Relaxed structures: Sc2TiBiO6

In Sc2TiBiO6, every Bi atom was replaced by In, Sb or La. Each began in the structure of Sc2TiBiO6, and the atoms and the lattice relaxed within its symmetry.

Sc2TiBiO6 (R3), spin-polarized, relaxed in r2SCAN (VASP):
{"group": "R3", "cell": {"a": 5.475, "c": 14.508}, "sites": [["Bi", "3a", 0, 0, 0.5306], ["O", "9b", 0.0184, 0.3439, 0.7035], ["O", "9b", 0.0279, 0.5976, 0.5506], ["Sc", "3a", 0, 0, 0.2955], ["Sc", "3a", 0, 0, 0.7748], ["Ti", "3a", 0, 0, 0.9831]]}

Sc2TiInO6 (R3), spin-polarized, relaxed in PBEsol (VASP):
{"group": "R3", "cell": {"a": 5.324, "c": 14.221}, "sites": [["In", "3a", 0, 0, 0.504], ["O", "9b", 0.0127, 0.3197, 0.6184], ["O", "9b", 0.0541, 0.6825, 0.7801], ["Sc", "3a", 0, 0, 0.2234], ["Sc", "3a", 0, 0, 0.7173], ["Ti", "3a", 0, 0, 0.0135]]}

Sc2TiSbO6 (R3), spin-polarized, relaxed in PBEsol (VASP):
{"group": "R3", "cell": {"a": 5.43, "c": 14.255}, "sites": [["O", "9b", 0.0055, 0.3231, 0.9631], ["O", "9b", 0.0815, 0.7193, 0.783], ["Sb", "3a", 0, 0, 0.4688], ["Sc", "3a", 0, 0, 0.2268], ["Sc", "3a", 0, 0, 0.7032], ["Ti", "3a", 0, 0, 0.0168]]}

Sc2TiLaO6 (R3), spin-polarized, relaxed in PBEsol (VASP):
{"group": "R3", "cell": {"a": 5.455, "c": 14.326}, "sites": [["La", "3a", 0, 0, 0.485], ["O", "9b", 0.0159, 0.3476, 0.2893], ["O", "9b", 0.0929, 0.7295, 0.7825], ["Sc", "3a", 0, 0, 0.225], ["Sc", "3a", 0, 0, 0.7115], ["Ti", "3a", 0, 0, 0.0169]]}

Sc2TiInO6 (R3), held on the lattice of Sc2TiBiO6, relaxed in r2SCAN (VASP):
{"group": "R3", "cell": {"a": 5.475, "c": 14.507}, "sites": [["In", "3a", 0, 0, 0.5049], ["O", "9b", 0.0006, 0.3481, 0.7107], ["O", "9b", 0.0285, 0.7329, 0.8867], ["Sc", "3a", 0, 0, 0.286], ["Sc", "3a", 0, 0, 0.7773], ["Ti", "3a", 0, 0, 0.9856]]}

Sc2TiInO6 (R3), held on the lattice of Sc2TiBiO6, relaxed in PBEsol (VASP):
{"group": "R3", "cell": {"a": 5.454, "c": 14.33}, "sites": [["In", "3a", 0, 0, 0.5072], ["O", "9b", 0.0021, 0.3482, 0.7103], ["O", "9b", 0.0335, 0.7374, 0.8864], ["Sc", "3a", 0, 0, 0.2861], ["Sc", "3a", 0, 0, 0.7769], ["Ti", "3a", 0, 0, 0.9861]]}
